Relaxed structures: CuInGeS4

In CuInGeS4, every In atom was replaced by Sc, Y or Tl. Each began in the structure of CuInGeS4, and the atoms and the lattice relaxed within its symmetry.

CuInGeS4 (I-4), relaxed in LDA (GPAW):
{"group": "I-4", "cell": {"a": 5.414, "c": 9.983}, "sites": [["Cu", "2a", 0, 0, 0], ["Ge", "2d", 0, 0.5, 0.75], ["In", "2b", 0, 0, 0.5], ["S", "8g", 0.2327, 0.7659, 0.1365]]}

CuScGeS4 (I-4), relaxed in LDA (GPAW):
{"group": "I-4", "cell": {"a": 5.415, "c": 10.075}, "sites": [["Cu", "2a", 0, 0, 0], ["Ge", "2d", 0, 0.5, 0.75], ["S", "8g", 0.2319, 0.2401, 0.8674], ["Sc", "2b", 0, 0, 0.5]]}

CuScGeS4 (I-4), relaxed in r2SCAN (our DFT code):
{"group": "I-4", "cell": {"a": 5.617, "c": 10.054}, "sites": [["Cu", "2a", 0, 0, 0], ["Ge", "2d", 0, 0.5, 0.75], ["S", "8g", 0.223, 0.2517, 0.8698], ["Sc", "2b", 0, 0, 0.5]]}

CuYGeS4 (I-4), unstable to distortion according to a learned potential, relaxed in LDA (GPAW):
{"group": "I-4", "cell": {"a": 6.243, "c": 6.997}, "sites": [["Cu", "2a", 0, 0, 0], ["Ge", "2d", 0, 0.5, 0.75], ["S", "8g", 0.2067, 0.2247, 0.8407], ["Y", "2b", 0, 0, 0.5]]}

CuYGeS4 (I-4), unstable to distortion according to a learned potential, relaxed in r2SCAN (our DFT code) (doubtful: it relaxed to a cell whose proportions differ from the given one's by over 8%):
{"group": "I-4", "cell": {"a": 6.29, "c": 7.963}, "sites": [["Cu", "2a", 0, 0, 0], ["Ge", "2d", 0, 0.5, 0.75], ["S", "8g", 0.2008, 0.2462, 0.863], ["Y", "2b", 0, 0, 0.5]]}

CuTlGeS4 (I-4), relaxed in LDA (GPAW):
{"group": "I-4", "cell": {"a": 5.502, "c": 9.933}, "sites": [["Cu", "2a", 0, 0, 0], ["Ge", "2d", 0, 0.5, 0.75], ["S", "8g", 0.2256, 0.2292, 0.8614], ["Tl", "2b", 0, 0, 0.5]]}

CuTlGeS4 (I-4), relaxed in r2SCAN (our DFT code):
{"group": "I-4", "cell": {"a": 5.676, "c": 10.043}, "sites": [["Cu", "2a", 0, 0, 0], ["Ge", "2d", 0, 0.5, 0.75], ["S", "8g", 0.2164, 0.2402, 0.8636], ["Tl", "2b", 0, 0, 0.5]]}

CuTlGeS4 (I-4), held on the lattice of CuInGeS4, relaxed in PBEsol (our DFT code):
{"group": "I-4", "cell": {"a": 5.502, "c": 10.052}, "sites": [["Cu", "2a", 0, 0, 0], ["Ge", "2d", 0, 0.5, 0.75], ["S", "8g", 0.2251, 0.2283, 0.8607], ["Tl", "2b", 0, 0, 0.5]]}

CuTlGeS4 (I-4), held on the lattice of CuInGeS4, relaxed in LDA (GPAW):
{"group": "I-4", "cell": {"a": 5.414, "c": 9.983}, "sites": [["Cu", "2a", 0, 0, 0], ["Ge", "2d", 0, 0.5, 0.75], ["S", "8g", 0.2246, 0.7701, 0.1401], ["Tl", "2b", 0, 0, 0.5]]}

CuTlGeS4 (I-4), held on the lattice of CuInGeS4, relaxed in r2SCAN (our DFT code):
{"group": "I-4", "cell": {"a": 5.574, "c": 10.091}, "sites": [["Cu", "2a", 0, 0, 0], ["Ge", "2d", 0, 0.5, 0.75], ["S", "8g", 0.2208, 0.2354, 0.862], ["Tl", "2b", 0, 0, 0.5]]}
